Relaxed structures: Ca4Ag3Ge

One point defect at a time was put into Ca4Ag3Ge: Ge-on-Ca antisite (8-fold site); Ag-on-Ge antisite; B interstitial. The perfect cell has 32 atoms. Its lattice was held, and the atoms relaxed.

A neutral Ge-on-Ca antisite (8-fold site) in Ca4Ag3Ge (R-3m), 32-atom cell, relaxed in r2SCAN:
{"group": "R3m", "cell": {"a": 10.305, "c": 25.619}, "sites": [["Ag", "3a", 0, 0, 0.0003], ["Ag", "3a", 0, 0, 0.2792], ["Ag", "3a", 0, 0, 0.7509], ["Ag", "9b", 0.0127, 0.5063, 0.2489], ["Ag", "9b", 0.0427, 0.5214, 0.0029], ["Ag", "9b", 0.1822, 0.3645, 0.0664], ["Ca", "3a", 0, 0, 0.1222], ["Ca", "3a", 0, 0, 0.6288], ["Ca", "3a", 0, 0, 0.8705], ["Ca", "9b", 0.0046, 0.5023, 0.1265], ["Ca", "9b", 0.0143, 0.5072, 0.6171], ["Ca", "9b", 0.0152, 0.5076, 0.8732], ["Ca", "9b", 0.1668, 0.3335, 0.709], ["Ge", "3a", 0, 0, 0.4121], ["Ge", "3a", 0, 0, 0.5138], ["Ge", "9b", 0.0037, 0.5019, 0.4966]]}

A neutral Ge-on-Ca antisite (8-fold site) in Ca4Ag3Ge (R-3m), 32-atom cell, relaxed in PBEsol:
{"group": "R3m", "cell": {"a": 10.199, "c": 25.256}, "sites": [["Ag", "3a", 0, 0, 0.2475], ["Ag", "3a", 0, 0, 0.7269], ["Ag", "3a", 0, 0, 0.9979], ["Ag", "9b", 0.0187, 0.5094, 0.2613], ["Ag", "9b", 0.1697, 0.3393, 0.0849], ["Ag", "9b", 0.1882, 0.3764, 0.3295], ["Ca", "3a", 0, 0, 0.1277], ["Ca", "3a", 0, 0, 0.3738], ["Ca", "3a", 0, 0, 0.8754], ["Ca", "9b", 0.1686, 0.3372, 0.9577], ["Ca", "9b", 0.1699, 0.3397, 0.2074], ["Ca", "9b", 0.1714, 0.3429, 0.7136], ["Ca", "9b", 0.172, 0.3439, 0.4599], ["Ge", "3a", 0, 0, 0.4949], ["Ge", "3a", 0, 0, 0.6059], ["Ge", "9b", 0.1695, 0.339, 0.8357]]}

A neutral Ag-on-Ge antisite in Ca4Ag3Ge (R-3m), 32-atom cell, relaxed in r2SCAN:
{"group": "R-3m", "cell": {"a": 10.305, "c": 25.619}, "sites": [["Ag", "3a", 0, 0, 0], ["Ag", "3b", 0, 0, 0.5], ["Ag", "6c", 0, 0, 0.2436], ["Ag", "9d", 0, 0.5, 0.5], ["Ag", "18h", 0.0058, 0.5029, 0.7528], ["Ca", "6c", 0, 0, 0.1238], ["Ca", "6c", 0, 0, 0.3729], ["Ca", "18h", 0.0036, 0.5018, 0.1222], ["Ca", "18h", 0.0048, 0.5024, 0.3726], ["Ge", "9e", 0, 0.5, 0]]}

A neutral Ag-on-Ge antisite in Ca4Ag3Ge (R-3m), 32-atom cell, relaxed in PBEsol:
{"group": "R-3m", "cell": {"a": 10.199, "c": 25.256}, "sites": [["Ag", "3a", 0, 0, 0], ["Ag", "3b", 0, 0, 0.5], ["Ag", "6c", 0, 0, 0.2457], ["Ag", "9d", 0, 0.5, 0.5], ["Ag", "18h", 0.0041, 0.502, 0.7518], ["Ca", "6c", 0, 0, 0.1242], ["Ca", "6c", 0, 0, 0.3734], ["Ca", "18h", 0.0024, 0.5012, 0.1228], ["Ca", "18h", 0.0038, 0.5019, 0.3732], ["Ge", "9e", 0, 0.5, 0]]}

A neutral B interstitial in Ca4Ag3Ge (R-3m), 32-atom cell, relaxed in r2SCAN:
33
Lattice="10.3054 0 0 -5.1527 -8.9247 0 0 -5.9498 -8.5395" pbc="T T T"
Ag -2.513 -10.43 -8.534
Ag 2.409 -10.294 -8.464
Ag 0.066 -5.964 -8.534
Ca 7.703 -7.401 -7.475
Ca 5.143 -11.873 -7.438
Ca 0.022 -11.937 -7.345
Ca 2.638 -7.406 -7.345
Ag 0.19 -9.013 -6.755
Ag -2.588 -13.359 -6.536
Ag 2.602 -13.364 -6.449
Ag 5.164 -8.927 -6.449
B -1.201 -8.21 -5.43
Ca 2.575 -10.39 -5.258
Ca 5.14 -5.921 -5.254
Ca -2.548 -10.467 -5.23
Ca 0.08 -5.915 -5.23
Ge 5.148 -11.876 -4.306
Ge 7.726 -7.414 -4.251
Ge 2.663 -7.402 -4.179
Ge 5.184 -3.036 -4.179
Ca 0.06 -8.938 -3.235
Ca 5.157 -8.919 -3.23
Ca 2.59 -4.449 -3.222
Ca 7.744 -4.437 -3.23
Ag 5.108 -5.903 -2.055
Ag 7.72 -1.461 -2.03
Ag 0.021 -5.956 -1.923
Ag 2.611 -1.471 -1.923
Ca 0.001 -2.954 -1.212
Ca -2.6 -7.402 -1.114
Ca 2.623 -7.401 -1.099
Ca 5.163 -3.001 -1.099
Ag -0.016 -8.894 -0.029

A neutral B interstitial in Ca4Ag3Ge (R-3m), 32-atom cell, relaxed in PBEsol:
33
Lattice="10.1989 0 0 -5.0994 -8.8325 0 0 -5.8883 -8.4186" pbc="T T T"
Ag -2.488 -10.315 -8.404
Ag 0.057 -5.904 -8.404
Ag 2.395 -10.194 -8.339
Ca 7.625 -7.325 -7.372
Ca 0.016 -11.823 -7.261
Ca 5.09 -11.75 -7.35
Ca 2.615 -7.32 -7.261
Ag 0.21 -8.933 -6.648
Ag -2.567 -13.218 -6.388
Ag 2.581 -13.219 -6.317
Ag 5.107 -8.842 -6.317
B -1.18 -8.13 -5.351
Ca -2.529 -10.353 -5.172
Ca 2.555 -10.287 -5.194
Ca 0.071 -5.851 -5.172
Ca 5.092 -5.863 -5.206
Ge 5.094 -11.752 -4.25
Ge 7.637 -7.332 -4.17
Ge 2.633 -7.325 -4.124
Ge 5.128 -3.002 -4.124
Ca 0.058 -8.844 -3.174
Ca 5.105 -8.826 -3.165
Ca 2.556 -4.399 -3.163
Ca 7.664 -4.393 -3.165
Ag 5.049 -5.839 -2.076
Ag 7.64 -1.446 -2.035
Ag 0.02 -5.899 -1.942
Ag 2.588 -1.452 -1.943
Ca 0 -2.923 -1.187
Ca -2.575 -7.325 -1.077
Ca 2.593 -7.324 -1.066
Ca 5.108 -2.969 -1.066
Ag -0.009 -8.807 -0.037
